Computed properties of Ta2Nb2W2C5N (P1)

This crystal was built from TaNbWN3 (Cm; itself made from NbN by substitution) by replacing 83.3% of the N by C in an ordered pattern.

Method
PBE: plane-wave DFT (VASP), gave the structure
PET-OMAD-S: machine-learned potential, relaxed for itself

Computing times, on virtual CPUs of a shared server
Method | k-points | One run
PBE (VASP) | 8×6×5 | 3.4 min on 4 CPUs
PET-OMAD-S | n/a | under 1 s on 1 CPU
One run is the wall time to compute the 12-atom cell from scratch, at fixed geometry with those k-points, plus any analysis of its bands, orbitals and charges, which differs between methods.

The density of states is a broadened average over interpolated bands, and can be 20% or more from the value at the Fermi level itself. The formation energy's elemental references include diamond-cubic C.

Structure
The crystal is triclinic (P1). Its primitive cell in extended XYZ format, in Å:
12
Lattice="-3.8596 1.4934 0.0336 3.86 4.4812 -0.0359 -2.5654 -1.4915 -5.7684" pbc="T T T"
C -3.691 1.5 -4.448
C 0.173 2.987 -4.483
C -1.582 4.488 -2.604
C 0.566 4.489 -0.633
C 0.564 1.487 -0.628
N -1.58 1.486 -2.596
Nb 2.201 2.991 -0.326
Nb -1.657 1.49 -0.285
Ta -3.766 1.49 -2.241
Ta 0.093 2.992 -2.269
W -2.073 -0.004 -4.166
W -2.071 2.995 -4.176

Stability
At 0 K, PET-OMAD-S finds no imaginary vibration in a supercell of 24 atoms. Its PBE energy of mixing from TaNbWN3 and TaNbWC3 in the Cm structure is −41 meV/atom.

Properties
Formation energy (eV/atom): PBE gives −0.347, PET-OMAD-S gives −0.449
Volume per atom (Å³): PBE gives 11.13, PET-OMAD-S gives 10.85
Bulk modulus (GPa): PET-OMAD-S gives 303
Density of states within 0.4 eV of E_F (states/eV per atom): PBE gives 0.53

It has no band gap in PBE, and the states at the Fermi level are mainly Nb d, Ta d and W d.